Crystal record: SrMgZn (P-6m2)

The starting structure is a calculated one from the Alexandria database (agm003160201).

Method
Structure relaxed by PBEsol in our DFT code. Also run on that structure: the hybrid HSE06 (our DFT code). Relaxed separately: the machine-learned potential MACE-MPA-0 and r2SCAN (our DFT code).

Computing times, on virtual CPUs of a shared AMD EPYC server
Method | k-points | One run
PBEsol (our DFT code) | 9×9×9 | 21 s on 1 CPU
r2SCAN (our DFT code) | 9×9×9 | 17 s on 1 CPU
r2SCAN-L (VASP) | 9×9×9 | not given
HSE06 (our DFT code) | 9×9×9 | 54 s on 4 CPUs
MACE-MPA-0 | n/a | under 1 s on 1 CPU
One run is the wall time to compute the 3-atom cell from scratch, at fixed geometry with those k-points, plus any analysis of its bands, orbitals and charges, which differs between methods.

The Fermi velocity is from interpolated bands, which at times puts it 10 to 20% too low. HSE06 tends to make a metal's bands too wide and its moments too large, so a GGA is often nearer to measurement. The density of states is a broadened average over interpolated bands, and can be 20% or more from the value at the Fermi level itself.

Structure
Hexagonal, P-6m2 (No. 187), with a = 4.831 Å, c = 4.167 Å
Mg 1d (1/3, 2/3, 1/2)
Zn 1f (2/3, 1/3, 1/2)
Sr 1a (0, 0, 0)

Properties
Formation energy (eV/atom): PBEsol gives −0.076, MACE-MPA-0 gives −0.116, r2SCAN gives −0.094
Volume per atom (Å³): PBEsol gives 28.07, MACE-MPA-0 gives 29.30, r2SCAN gives 29.23
Bulk modulus (GPa): PBEsol gives 28, MACE-MPA-0 gives 25, r2SCAN gives 28
Density of states at E_F (states/eV per atom): PBEsol gives 0.87, HSE06 gives 0.73, r2SCAN gives 0.81
Shear modulus (GPa): PBEsol gives 13, MACE-MPA-0 gives 15, r2SCAN gives 13
Debye temperature from elasticity (K): PBEsol gives 208, MACE-MPA-0 gives 230, r2SCAN gives 210
Highest phonon at Γ (cm⁻¹): PBEsol gives 217, MACE-MPA-0 gives 199, r2SCAN gives 214
Mean Fermi velocity (10⁵ m/s): PBEsol gives 5.2, HSE06 gives 6.3, r2SCAN gives 5.8

It has no band gap in PBEsol. It has none in HSE06 either.

Stability
At 0 K, PBEsol finds no imaginary vibration at the zone centre, though MACE-MPA-0 finds it unstable, with imaginary vibration in a supercell of 48 atoms (down to 34i cm⁻¹).